Relaxed structures: Nb3Si

Biaxial strain was applied to Nb3Si in the (001) plane. Positive strain is tensile. The atoms and the rest of the lattice relaxed, so that the only stress is the imposed one.

Nb3Si (Pm-3n), relaxed in r2SCAN (VASP):
{"group": "Pm-3n", "cell": {"a": 5.095}, "sites": [["Nb", "6c", 0, 0.5, 0.25], ["Si", "2a", 0, 0, 0]]}

Nb3Si (Pm-3n), relaxed in OFR2 (VASP):
{"group": "Pm-3n", "cell": {"a": 5.07}, "sites": [["Nb", "6c", 0, 0.5, 0.25], ["Si", "2a", 0, 0, 0]]}

Nb3Si (Pm-3n), relaxed in r2SCAN+rVV10 (VASP):
{"group": "Pm-3n", "cell": {"a": 5.086}, "sites": [["Nb", "6c", 0, 0.5, 0.25], ["Si", "2a", 0, 0, 0]]}

Nb3Si (Pm-3n), -0.75% biaxial strain in the (001) plane, relaxed in r2SCAN (VASP):
{"group": "P4_2/mmc", "cell": {"a": 5.057, "c": 5.136}, "sites": [["Nb", "2e", 0, 0, 0.25], ["Nb", "4k", 0.2464, 0.5, 0.5], ["Si", "2c", 0, 0.5, 0]]}

Nb3Si (Pm-3n), -0.75% biaxial strain in the (001) plane, relaxed in PBEsol (VASP):
{"group": "P4_2/mmc", "cell": {"a": 5.019, "c": 5.086}, "sites": [["Nb", "2e", 0, 0, 0.25], ["Nb", "4k", 0.2486, 0.5, 0.5], ["Si", "2c", 0, 0.5, 0]]}

Nb3Si (Pm-3n), -0.75% biaxial strain in the (001) plane, relaxed in OFR2 (VASP):
{"group": "P4_2/mmc", "cell": {"a": 5.032, "c": 5.103}, "sites": [["Nb", "2e", 0, 0, 0.25], ["Nb", "4k", 0.2478, 0.5, 0.5], ["Si", "2c", 0, 0.5, 0]]}

Nb3Si (Pm-3n), -1.5% biaxial strain in the (001) plane, relaxed in r2SCAN (VASP):
{"group": "P4_2/mmc", "cell": {"a": 5.019, "c": 5.174}, "sites": [["Nb", "2e", 0, 0, 0.25], ["Nb", "4k", 0.2438, 0.5, 0.5], ["Si", "2c", 0, 0.5, 0]]}

Nb3Si (Pm-3n), -1.5% biaxial strain in the (001) plane, relaxed in PBEsol (VASP):
{"group": "P4_2/mmc", "cell": {"a": 4.981, "c": 5.119}, "sites": [["Nb", "2e", 0, 0, 0.25], ["Nb", "4k", 0.2469, 0.5, 0.5], ["Si", "2c", 0, 0.5, 0]]}

Nb3Si (Pm-3n), -1.5% biaxial strain in the (001) plane, relaxed in OFR2 (VASP):
{"group": "P4_2/mmc", "cell": {"a": 4.994, "c": 5.139}, "sites": [["Nb", "2e", 0, 0, 0.25], ["Nb", "4k", 0.2456, 0.5, 0.5], ["Si", "2c", 0, 0.5, 0]]}

Nb3Si (Pm-3n), -2.25% biaxial strain in the (001) plane, relaxed in r2SCAN (VASP):
{"group": "P4_2/mmc", "cell": {"a": 4.98, "c": 5.205}, "sites": [["Nb", "2e", 0, 0, 0.25], ["Nb", "4k", 0.2429, 0.5, 0.5], ["Si", "2c", 0, 0.5, 0]]}

Nb3Si (Pm-3n), -2.25% biaxial strain in the (001) plane, relaxed in PBEsol (VASP):
{"group": "P4_2/mmc", "cell": {"a": 4.943, "c": 5.153}, "sites": [["Nb", "2e", 0, 0, 0.25], ["Nb", "4k", 0.2453, 0.5, 0.5], ["Si", "2c", 0, 0.5, 0]]}

Nb3Si (Pm-3n), -2.25% biaxial strain in the (001) plane, relaxed in OFR2 (VASP):
{"group": "P4_2/mmc", "cell": {"a": 4.955, "c": 5.172}, "sites": [["Nb", "2e", 0, 0, 0.25], ["Nb", "4k", 0.2442, 0.5, 0.5], ["Si", "2c", 0, 0.5, 0]]}

Nb3Si (Pm-3n), -2.25% biaxial strain in the (001) plane, relaxed in r2SCAN+rVV10 (VASP):
{"group": "P4_2/mmc", "cell": {"a": 4.971, "c": 5.198}, "sites": [["Nb", "2e", 0, 0, 0.25], ["Nb", "4k", 0.2425, 0.5, 0.5], ["Si", "2c", 0, 0.5, 0]]}

Nb3Si (Pm-3n), -2.25% biaxial strain in the (001) plane, other dimensions held, relaxed in r2SCAN (VASP):
{"group": "P4_2/mmc", "cell": {"a": 4.98, "c": 5.095}, "sites": [["Nb", "2e", 0, 0, 0.25], ["Nb", "4k", 0.2461, 0.5, 0.5], ["Si", "2c", 0, 0.5, 0]]}

Nb3Si (Pm-3n), -2.25% biaxial strain in the (001) plane, other dimensions held, relaxed in PBEsol (VASP):
{"group": "P4_2/mmc", "cell": {"a": 4.943, "c": 5.057}, "sites": [["Nb", "2e", 0, 0, 0.25], ["Nb", "4k", 0.2482, 0.5, 0.5], ["Si", "2c", 0, 0.5, 0]]}

Nb3Si (Pm-3n), -2.25% biaxial strain in the (001) plane, other dimensions held, relaxed in OFR2 (VASP):
{"group": "P4_2/mmc", "cell": {"a": 4.955, "c": 5.07}, "sites": [["Nb", "2e", 0, 0, 0.25], ["Nb", "4k", 0.2474, 0.5, 0.5], ["Si", "2c", 0, 0.5, 0]]}
